Relaxed structures: Mg2Ge

In Mg2Ge, a fraction x of the Mg atoms was replaced by Sr. Every composition used one cell of 12 atoms with 8 of these sites, and the atoms and the lattice relaxed.

Mg2Ge (Fm-3m), relaxed in OFR2 (VASP):
{"group": "Fm-3m", "cell": {"a": 6.318}, "sites": [["Ge", "4a", 0, 0, 0], ["Mg", "8c", 0.25, 0.25, 0.25]]}

SrMg3Ge2 (Pn-3m), relaxed in PBEsol (VASP):
{"group": "Pn-3m", "origin": 2, "cell": {"a": 6.774}, "sites": [["Ge", "4b", 0, 0, 0], ["Mg", "6d", 0.25, 0.25, 0.75], ["Sr", "2a", 0.25, 0.25, 0.25]]}

SrMg3Ge2 (Pn-3m), relaxed in OFR2 (VASP):
{"group": "Pn-3m", "origin": 2, "cell": {"a": 6.757}, "sites": [["Ge", "4b", 0, 0, 0], ["Mg", "6d", 0.25, 0.25, 0.75], ["Sr", "2a", 0.25, 0.25, 0.25]]}

Sr5Mg3Ge4 (P-43m), relaxed in PBEsol (VASP):
{"group": "P-43m", "cell": {"a": 7.134}, "sites": [["Ge", "4e", 0.2439, 0.2439, 0.2439], ["Mg", "3d", 0, 0, 0.5], ["Sr", "1a", 0, 0, 0], ["Sr", "1b", 0.5, 0.5, 0.5], ["Sr", "3c", 0, 0.5, 0.5]]}

Sr3MgGe2 (Pn-3m), unstable to distortion according to a learned potential, relaxed in PBEsol (VASP):
{"group": "Pn-3m", "origin": 2, "cell": {"a": 7.356}, "sites": [["Ge", "4c", 0, 0, 0.5], ["Mg", "2a", 0.25, 0.25, 0.25], ["Sr", "6d", 0.25, 0.25, 0.75]]}

Sr2Ge (Fm-3m), relaxed in OFR2 (VASP):
{"group": "Fm-3m", "cell": {"a": 7.566}, "sites": [["Ge", "4a", 0, 0, 0], ["Sr", "8c", 0.25, 0.25, 0.25]]}
